Relaxed structures: GaAl3P2Sb2

One point defect at a time was put into GaAl3P2Sb2: P-on-Al antisite (next to 2 P and 2 Sb); Ga vacancy; Al-on-Ga antisite. The perfect cell has 32 atoms. Its lattice was held, and the atoms relaxed.

A neutral P-on-Al antisite (next to 2 P and 2 Sb) in GaAl3P2Sb2 (P-4m2), 32-atom cell, relaxed in PBE (VASP):
32
Lattice="8.3001 0 0 0 -8.3001 0 -4.1501 -4.1501 -11.6484" pbc="T T T"
Ga -2.097 -10.367 -11.642
Ga 2.097 -10.367 -11.642
Ga -2.097 -6.233 -11.642
Ga 2.097 -6.233 -11.642
Sb -2.085 -8.3 -10.024
Sb 2.085 -8.3 -10.024
Sb -2.063 -4.15 -10.031
Sb 2.063 -4.15 -10.031
Al 0 -8.3 -8.405
Al 4.15 -8.3 -8.369
Al 0 -4.15 -8.377
Al 4.15 -4.15 -8.393
P 0 -10.366 -7.112
P 4.15 -10.383 -7.087
P 0 -6.234 -7.112
P 4.15 -6.217 -7.087
Al -2.062 -6.212 -5.816
Al 2.062 -6.212 -5.816
Al -2.062 -2.088 -5.816
Al 2.062 -2.088 -5.816
P 2.068 -8.3 -4.553
P 6.232 -8.3 -4.553
P 1.986 -4.15 -4.551
P 6.314 -4.15 -4.551
Al 4.15 -8.3 -3.293
Al 0 -4.15 -3.271
P 4.15 -4.15 -3.297
Al 0 -8.3 -3.249
Sb 0 -6.218 -1.626
Sb 4.15 -6.214 -1.609
Sb 0 -2.082 -1.626
Sb 4.15 -2.086 -1.609

A neutral Ga vacancy in GaAl3P2Sb2 (P-4m2), 32-atom cell, relaxed in PBE (VASP):
{"group": "I-4m2", "cell": {"a": 8.3, "c": 23.297}, "sites": [["Al", "2c", 0, 0.5, 0.25], ["Al", "2d", 0, 0.5, 0.75], ["Al", "4e", 0, 0, 0.2517], ["Al", "16j", 0.2382, 0.2478, 0.1393], ["Ga", "2b", 0, 0, 0.5], ["Ga", "4f", 0, 0.5, 0.0092], ["P", "8i", 0, 0.2491, 0.8039], ["P", "8i", 0, 0.252, 0.3064], ["Sb", "8i", 0, 0.208, 0.062], ["Sb", "8i", 0, 0.2575, 0.5691]]}

A neutral Al-on-Ga antisite in GaAl3P2Sb2 (P-4m2), 32-atom cell, relaxed in PBE (VASP):
{"group": "I-4m2", "cell": {"a": 8.3, "c": 23.297}, "sites": [["Al", "2a", 0, 0, 0], ["Al", "2c", 0, 0.5, 0.25], ["Al", "2d", 0, 0.5, 0.75], ["Al", "4e", 0, 0, 0.2498], ["Al", "16j", 0.2497, 0.2498, 0.6397], ["Ga", "2b", 0, 0, 0.5], ["Ga", "4f", 0, 0.5, 0.0003], ["P", "8i", 0, 0.2497, 0.3048], ["P", "8i", 0, 0.2501, 0.805], ["Sb", "8i", 0, 0.2499, 0.0697], ["Sb", "8i", 0, 0.2501, 0.5692]]}
